Relaxed structures: MoO3

In MoO3, every O atom was replaced by S or Se. Each began in the structure of MoO3, and the atoms and the lattice relaxed within its symmetry.

MoO3 (P63), relaxed in r2SCAN (our DFT code):
{"group": "P6_3", "cell": {"a": 4.936, "c": 4.629}, "sites": [["Mo", "2b", "1/3", "2/3", 0.9951], ["O", "6c", 0.0007, 0.3732, 0.8175]]}

MoO3 (P63), relaxed in LDA (VASP):
{"group": "P6_3", "cell": {"a": 4.881, "c": 4.539}, "sites": [["Mo", "2b", "1/3", "2/3", 0.0062], ["O", "6c", 0.002, 0.6274, 0.3138]]}

MoO3 (P63), relaxed in MS0 (VASP):
{"group": "P6_3", "cell": {"a": 4.962, "c": 4.641}, "sites": [["Mo", "2b", "1/3", "2/3", 0.9968], ["O", "6c", 0.001, 0.3769, 0.817]]}

MoO3 (P63), relaxed in LC-ωPBE (our DFT code):
{"group": "P6_3", "cell": {"a": 4.919, "c": 4.631}, "sites": [["Mo", "2b", "1/3", "2/3", 0.9894], ["O", "6c", 0.0031, 0.3771, 0.8194]]}

MoS3 (P63), unstable to distortion according to a learned potential, relaxed in HSE06 (our DFT code):
{"group": "P6_3", "cell": {"a": 6.009, "c": 5.401}, "sites": [["Mo", "2b", "1/3", "2/3", 0.9965], ["S", "6c", 0.006, 0.3474, 0.8171]]}

MoS3 (P63), unstable to distortion according to a learned potential, relaxed in LC-ωPBE (our DFT code):
{"group": "P6_3", "cell": {"a": 5.949, "c": 5.486}, "sites": [["Mo", "2b", "1/3", "2/3", 0.9848], ["S", "6c", 0.0072, 0.3452, 0.821]]}

MoSe3 (P6322), unstable to distortion according to a learned potential, relaxed in LDA (VASP):
{"group": "P6_322", "cell": {"a": 6.193, "c": 5.28}, "sites": [["Mo", "2d", "1/3", "2/3", 0.75], ["Se", "6g", 0, 0.3338, 0.5]]}

MoSe3 (P6322), unstable to distortion according to a learned potential, relaxed in MS0 (VASP):
{"group": "P6_322", "cell": {"a": 6.32, "c": 5.382}, "sites": [["Mo", "2d", "1/3", "2/3", 0.75], ["Se", "6g", 0, 0.3433, 0.5]]}

MoSe3 (P6322), unstable to distortion according to a learned potential, relaxed in HSE06 (our DFT code) (doubtful: the cell's symmetry or starting geometry may have kept it from a lower structure):
{"group": "P6_322", "cell": {"a": 6.273, "c": 5.364}, "sites": [["Mo", "2d", "1/3", "2/3", 0.75], ["Se", "6g", 0, 0.3424, 0.5]]}
